Orthorhombic Gd3Pt2Ga5Ge4 from first principles

The starting structure is that of Tb3Pt2Ga9 (Immm), with Tb replaced by Gd, and the Ga on one of its sites replaced by Ge.

Method
VASP relaxed the atoms and the lattice in PBE+U, with PBE PAW potentials (Ga_d, Ge_d, Gd, Pt), a 520 eV cutoff, Gaussian smearing of 0.1 eV, U = 6 eV on Gd f and 3×3×3 k-points along the computed cell's own vectors. The spins are collinear and spin–orbit coupling is left out, so no moment has an orbital part. An atom's moment is the part within a sphere round it, so the atoms' moments needn't add up to the cell's. In a test, a search of spin orders like the one below ended with antiparallel spins for three in four known antiferromagnets, and with parallel ones for seven in eight ferromagnets.

Computing times, on virtual CPUs of a shared Intel Xeon server
Method | k-points | Work | Runs | Total CPU time
PBE+U (VASP) | 3×3×3 | 1 cell of 28 atoms, relaxed | 9 | 39 h
A total includes any relaxation, mostly from another method's geometry, and further runs for band edges, spin states, other properties or references, whose cells and meshes can differ.

The PBE+U formation energy is against the pure elements, each relaxed by the same method, and has no fitted corrections. In a test on known compounds, such values lay typically 0.05 eV per atom from measured enthalpies, and over 0.18 in one case of ten. It doesn't show whether the crystal is stable against other compounds.

Structure
The crystal is orthorhombic (Immm). Its 28-atom cell in fractional coordinates:
a, b, c = 8.359, 8.359, 8.456 Å; α, β, γ = 104.65°, 104.65°, 77.19°
Ga 0.5 0.5 0.5
Ga 0.2899 0.045 0.3337
Ga 0.7101 0.955 0.6663
Ga 0.045 0.2899 0.3337
Ga 0.955 0.7101 0.6663
Ga 0.5 0.5 0
Ga 0.2899 0.045 0.8337
Ga 0.7101 0.955 0.1663
Ga 0.045 0.2899 0.8337
Ga 0.955 0.7101 0.1663
Ge 0.5918 0.1463 0.4345
Ge 0.4082 0.8537 0.5655
Ge 0.1463 0.5918 0.4345
Ge 0.8537 0.4082 0.5655
Ge 0.5918 0.1463 0.9345
Ge 0.4082 0.8537 0.0655
Ge 0.1463 0.5918 0.9345
Ge 0.8537 0.4082 0.0655
Gd 0 0 0
Gd 0.6744 0.6744 0.8372
Gd 0.3256 0.3256 0.6628
Gd 0 0 0.5
Gd 0.6744 0.6744 0.3372
Gd 0.3256 0.3256 0.1628
Pt 0.2707 0.7293 0.25
Pt 0.7293 0.2707 0.75
Pt 0.2707 0.7293 0.75
Pt 0.7293 0.2707 0.25

Spin moments in μB, in the same order of atoms:
PBE+U: 0.00 0.00 0.00 0.00 0.00 0.00 0.00 0.00 0.00 0.00 0.00 0.00 0.00 0.00 0.00 0.00 0.00 0.00 6.93 −6.93 6.93 −6.93 6.93 −6.93 0.00 0.00 0.00 0.00

Results
Property | Method and value
Net spin moment of the 28-atom cell | PBE+U gives 0.00 μB
Formation energy | PBE+U gives −0.547 eV/atom
Volume | PBE+U gives 19.47 Å³ per atom

In PBE+U the state given has antiparallel spins that cancel, and no gap or one of under 0.1 eV. Its spins started with sizes of 7 μB on Gd. The cell was doubled to hold this order. The crystal was first relaxed from a start with parallel spins, and two other patterns of signs were then tried at that geometry. The lower lay 4 meV per atom of Gd below the first state, so it was relaxed in its turn and is the one given. The first had parallel spins, with a net moment of 43.25 μB for this cell. So small a difference leaves the true order open. The relaxation kept the symmetry of the atoms and their starting spins. Any distortions of under 0.02 Å were then averaged out.